Relaxed structures: InNbO4

In InNbO4, a fraction x of the Nb atoms was replaced by V. Every composition used one cell of 12 atoms with 2 of these sites, and the atoms and the lattice relaxed.

InNbO4 (P2/c), relaxed in LDA (ABINIT):
{"group": "P2/c", "cell": {"a": 4.805, "b": 5.734, "c": 5.1, "beta": 90.91}, "sites": [["In", "2e", 0, 0.1804, 0.75], ["Nb", "2f", 0.5, 0.323, 0.25], ["O", "4g", 0.2397, 0.1178, 0.0981], ["O", "4g", 0.2848, 0.3986, 0.5634]]}

InNbO4 (P2/c), relaxed in WC (SIESTA):
{"group": "P2/c", "cell": {"a": 4.886, "b": 5.814, "c": 5.155, "beta": 91.12}, "sites": [["In", "2e", 0, 0.1853, 0.75], ["Nb", "2f", 0.5, 0.3216, 0.25], ["O", "4g", 0.2415, 0.1165, 0.0994], ["O", "4g", 0.2855, 0.402, 0.5601]]}

In2NbVO8 (P2), relaxed in r2SCAN (VASP):
{"group": "P2", "cell": {"a": 4.809, "b": 5.729, "c": 5.052, "beta": 91.64}, "sites": [["In", "1a", 0, 0.8082, 0], ["In", "1b", 0, 0.1906, 0.5], ["Nb", "1c", 0.5, 0.3244, 0], ["O", "2e", 0.235, 0.1145, 0.852], ["O", "2e", 0.2576, 0.8721, 0.3582], ["O", "2e", 0.2836, 0.4059, 0.3097], ["O", "2e", 0.2912, 0.6048, 0.7969], ["V", "1d", 0.5, 0.682, 0.5]]}

In2NbVO8 (P2), relaxed in PBEsol (VASP):
{"group": "P2", "cell": {"a": 4.801, "b": 5.725, "c": 5.038, "beta": 91.58}, "sites": [["In", "1a", 0, 0.8084, 0], ["In", "1b", 0, 0.1906, 0.5], ["Nb", "1c", 0.5, 0.3254, 0], ["O", "2e", 0.2351, 0.1143, 0.8526], ["O", "2e", 0.2572, 0.872, 0.3591], ["O", "2e", 0.2841, 0.4067, 0.3104], ["O", "2e", 0.2918, 0.6039, 0.798], ["V", "1d", 0.5, 0.6817, 0.5]]}

In2NbVO8 (P2), relaxed in LDA (ABINIT):
{"group": "P2", "cell": {"a": 4.751, "b": 5.657, "c": 4.989, "beta": 91.54}, "sites": [["In", "1a", 0, 0.8081, 0], ["In", "1b", 0, 0.1894, 0.5], ["Nb", "1c", 0.5, 0.3253, 0], ["O", "2e", 0.2337, 0.113, 0.8521], ["O", "2e", 0.2568, 0.873, 0.3584], ["O", "2e", 0.2833, 0.4076, 0.3122], ["O", "2e", 0.2913, 0.6042, 0.7981], ["V", "1d", 0.5, 0.6816, 0.5]]}

In2NbVO8 (P2), relaxed in WC (SIESTA):
{"group": "P2", "cell": {"a": 4.833, "b": 5.736, "c": 5.051, "beta": 91.87}, "sites": [["In", "1a", 0, 0.8022, 0], ["In", "1b", 0, 0.196, 0.5], ["Nb", "1c", 0.5, 0.3232, 0], ["O", "2e", 0.2357, 0.111, 0.8529], ["O", "2e", 0.259, 0.8749, 0.3589], ["O", "2e", 0.2829, 0.4109, 0.3071], ["O", "2e", 0.2921, 0.6005, 0.7945], ["V", "1d", 0.5, 0.6839, 0.5]]}
